Relaxed structures: V3Hf2Ta3C8

Biaxial strain was applied to V3Hf2Ta3C8 in the (100) plane. Positive strain is tensile. Indices refer to the conventional cell of the ordered crystal (Pm). The atoms and the rest of the lattice relaxed, so that the only stress is the imposed one.

V3Hf2Ta3C8 (Pm), +1% biaxial strain in the (100) plane, relaxed in PBE (VASP):
{"group": "Pm", "cell": {"a": 6.243, "b": 4.472, "c": 7.005, "beta": 115.86}, "sites": [["C", "1a", 0.1178, 0, 0.7472], ["C", "1a", 0.3626, 0, 0.2538], ["C", "1a", 0.6242, 0, 0.7454], ["C", "1a", 0.8886, 0, 0.2525], ["C", "1b", 0.0088, 0.5, 0.0001], ["C", "1b", 0.2583, 0.5, 0.4986], ["C", "1b", 0.4916, 0.5, 0.9968], ["C", "1b", 0.7437, 0.5, 0.4998], ["Hf", "1a", 0.4958, 0, 0.0001], ["Hf", "1b", 0.8816, 0.5, 0.2503], ["Ta", "1a", 0.7451, 0, 0.4978], ["Ta", "1b", 0.1239, 0.5, 0.7491], ["Ta", "1b", 0.623, 0.5, 0.7476], ["V", "1a", 0.017, 0, 0.0221], ["V", "1a", 0.2471, 0, 0.4863], ["V", "1b", 0.3708, 0.5, 0.2523]]}

V3Hf2Ta3C8 (Pm), +2% biaxial strain in the (100) plane, relaxed in PBE (VASP):
{"group": "Pm", "cell": {"a": 6.231, "b": 4.516, "c": 7.015, "beta": 115.15}, "sites": [["C", "1a", 0.1178, 0, 0.7472], ["C", "1a", 0.3632, 0, 0.2544], ["C", "1a", 0.6228, 0, 0.7444], ["C", "1a", 0.8883, 0, 0.2519], ["C", "1b", 0.0083, 0.5, 0.9996], ["C", "1b", 0.2582, 0.5, 0.4984], ["C", "1b", 0.4914, 0.5, 0.9969], ["C", "1b", 0.7444, 0.5, 0.5003], ["Hf", "1a", 0.496, 0, 0.9998], ["Hf", "1b", 0.8816, 0.5, 0.2501], ["Ta", "1a", 0.7454, 0, 0.4978], ["Ta", "1b", 0.1239, 0.5, 0.7491], ["Ta", "1b", 0.6214, 0.5, 0.7469], ["V", "1a", 0.0201, 0, 0.0241], ["V", "1a", 0.2454, 0, 0.4865], ["V", "1b", 0.3719, 0.5, 0.2526]]}

V3Hf2Ta3C8 (Pm), +3% biaxial strain in the (100) plane, relaxed in PBE (VASP):
{"group": "Pm", "cell": {"a": 6.222, "b": 4.56, "c": 7.025, "beta": 114.45}, "sites": [["C", "1a", 0.1178, 0, 0.7472], ["C", "1a", 0.3638, 0, 0.2549], ["C", "1a", 0.6211, 0, 0.7431], ["C", "1a", 0.8881, 0, 0.2514], ["C", "1b", 0.008, 0.5, 0.9993], ["C", "1b", 0.258, 0.5, 0.4982], ["C", "1b", 0.4912, 0.5, 0.9971], ["C", "1b", 0.745, 0.5, 0.5007], ["Hf", "1a", 0.4964, 0, 0.9994], ["Hf", "1b", 0.8817, 0.5, 0.25], ["Ta", "1a", 0.7455, 0, 0.4978], ["Ta", "1b", 0.1237, 0.5, 0.7492], ["Ta", "1b", 0.6195, 0.5, 0.7459], ["V", "1a", 0.0235, 0, 0.0262], ["V", "1a", 0.2439, 0, 0.487], ["V", "1b", 0.3729, 0.5, 0.2527]]}

V3Hf2Ta3C8 (Pm), +3% biaxial strain in the (100) plane, other dimensions held, relaxed in PBE (VASP):
{"group": "Pm", "cell": {"a": 6.298, "b": 4.56, "c": 7.071, "beta": 115.1}, "sites": [["C", "1a", 0.1172, 0, 0.7479], ["C", "1a", 0.3643, 0, 0.2545], ["C", "1a", 0.6204, 0, 0.7421], ["C", "1a", 0.8884, 0, 0.2519], ["C", "1b", 0.008, 0.5, 0.9996], ["C", "1b", 0.2577, 0.5, 0.4985], ["C", "1b", 0.4911, 0.5, 0.9956], ["C", "1b", 0.7451, 0.5, 0.5011], ["Hf", "1a", 0.496, 0, 0.9987], ["Hf", "1b", 0.882, 0.5, 0.2501], ["Ta", "1a", 0.7456, 0, 0.4985], ["Ta", "1b", 0.1234, 0.5, 0.7507], ["Ta", "1b", 0.6183, 0.5, 0.7443], ["V", "1a", 0.025, 0, 0.0285], ["V", "1a", 0.245, 0, 0.4846], ["V", "1b", 0.3726, 0.5, 0.2533]]}
